Relaxed structures: Ti5Co3Al2

Films of Ti5Co3Al2 were cut with (110) or (101) faces. Each has the bulk's composition, and bare surfaces. Indices refer to the conventional cell of the ordered crystal (P4/mmm). The in-plane lattice was held at the bulk's, and all atoms relaxed.

The (110) surface of Ti5Co3Al2 (P4/mmm), 8.1 Å film, spin-polarized, relaxed in r2SCAN (doubtful):
40
Lattice="16.3609 0 0 0 4.2077 0 0 0 19.0611" pbc="T T F"
Ti 6.699 2.104 6.301
Ti 9.662 2.104 6.301
Al 1.882 0 6.374
Al 14.479 0 6.374
Ti 0 2.104 6.447
Ti 3.785 2.104 6.362
Ti 12.576 2.104 6.362
Co 5.162 0 6.567
Co 8.18 0 6.578
Co 11.199 0 6.567
Al 1.889 2.104 8.445
Co 5.239 2.104 8.439
Co 8.18 2.104 8.432
Co 11.122 2.104 8.439
Al 14.472 2.104 8.445
Ti 0 0 8.482
Ti 3.698 0 8.491
Ti 6.695 0 8.457
Ti 9.666 0 8.457
Ti 12.663 0 8.491
Al 1.889 0 10.616
Co 5.239 0 10.622
Co 8.18 0 10.629
Co 11.122 0 10.622
Al 14.472 0 10.616
Ti 0 2.104 10.579
Ti 3.698 2.104 10.57
Ti 6.695 2.104 10.604
Ti 9.666 2.104 10.604
Ti 12.663 2.104 10.57
Co 5.162 2.104 12.494
Co 8.18 2.104 12.483
Co 11.199 2.104 12.494
Ti 0 0 12.614
Ti 3.785 0 12.699
Ti 12.576 0 12.699
Al 1.882 2.104 12.687
Al 14.479 2.104 12.687
Ti 6.699 0 12.76
Ti 9.662 0 12.76

The (101) surface of Ti5Co3Al2 (P4/mmm), 11.3 Å film, spin-polarized, relaxed in PBEsol:
40
Lattice="17.3754 0 0 0 2.8572 0 0 0 23.7742" pbc="T T F"
Ti 9.741 0 6.429
Al 1.769 1.429 6.832
Ti 12.781 0 7.269
Co 4.921 1.429 7.394
Co 8.375 1.429 7.665
Ti 17.037 0 7.835
Co 11.021 1.429 7.981
Ti 3.467 0 8.533
Ti 6.469 0 8.55
Al 14.738 1.429 8.715
Ti 9.449 0 9.296
Al 1.268 1.429 9.566
Ti 12.5 0 9.826
Co 4.935 1.429 10.058
Co 7.721 1.429 10.412
Ti 16.435 0 10.523
Co 10.564 1.429 10.933
Ti 3.027 0 11.307
Al 14.251 1.429 11.504
Ti 6.073 0 11.601
Ti 8.953 0 12.173
Al 0.775 1.429 12.271
Ti 11.999 0 12.468
Co 4.463 1.429 12.841
Ti 15.966 0 13.251
Co 7.305 1.429 13.362
Co 10.092 1.429 13.716
Ti 2.526 0 13.948
Al 13.758 1.429 14.208
Ti 5.577 0 14.478
Al 0.288 1.429 15.059
Ti 8.557 0 15.224
Ti 11.56 0 15.241
Co 4.005 1.429 15.793
Ti 15.365 0 15.94
Co 6.651 1.429 16.109
Co 10.105 1.429 16.38
Ti 2.245 0 16.505
Al 13.257 1.429 16.942
Ti 5.285 0 17.345
